Crystal record: V2NbTe6 (C2/m)

V2NbTe6 was modelled from Ta2NbTe6 (C2/m; itself made from TaTe2 by substitution) by replacing Ta by V.

How was it computed?
PBEsol: plane-wave DFT (our DFT code), gave the structure
MACE-MPA-0: machine-learned potential, relaxed for itself
r2SCAN+rVV10: meta-GGA DFT (VASP), at the PBEsol geometry

Computing times, on virtual CPUs of a shared Intel Xeon (Granite Rapids) server
Method | k-points | One run
PBEsol (our DFT code) | 8×8×4 | 2.4 min on 2 CPUs
r2SCAN+rVV10 (VASP) | 8×8×4 | not given
MACE-MPA-0 | n/a | under 1 s on 1 CPU
One run is the wall time to compute the 9-atom cell from scratch, at fixed geometry with those k-points, plus any analysis of its bands, orbitals and charges, which differs between methods.

The density of states is a broadened average over interpolated bands, and can be 20% or more from the value at the Fermi level itself.

Where are the atoms?
The crystal is monoclinic (C2/m). Its primitive cell in fractional coordinates:
a, b, c = 3.539, 7.408, 9.164 Å; α, β, γ = 110.77°, 90°, 103.82°
Nb 0 0 0
Te 0.3469 0.6937 0.9796
Te 0.6531 0.3063 0.0204
Te 0.7073 0.4146 0.6145
Te 0.2927 0.5854 0.3855
Te 0.0086 0.0171 0.3114
Te 0.9914 0.9829 0.6886
V 0.3618 0.7237 0.7094
V 0.6382 0.2763 0.2906

What is known of its stability?
At 0 K, MACE-MPA-0 finds no imaginary vibration in a supercell of 72 atoms.

What does the calculation predict?
Property | Method and value
Formation energy (eV/atom) | PBEsol gives −0.405, MACE-MPA-0 gives −0.405
Volume per atom (Å³) | PBEsol gives 24.13, MACE-MPA-0 gives 26.78
Bulk modulus (GPa) | MACE-MPA-0 gives 26
Density of states within 0.4 eV of E_F (states/eV per atom) | PBEsol gives 0.53, r2SCAN+rVV10 gives 0.47

It has no band gap in PBEsol, and the states at the Fermi level are mainly V d and Te p.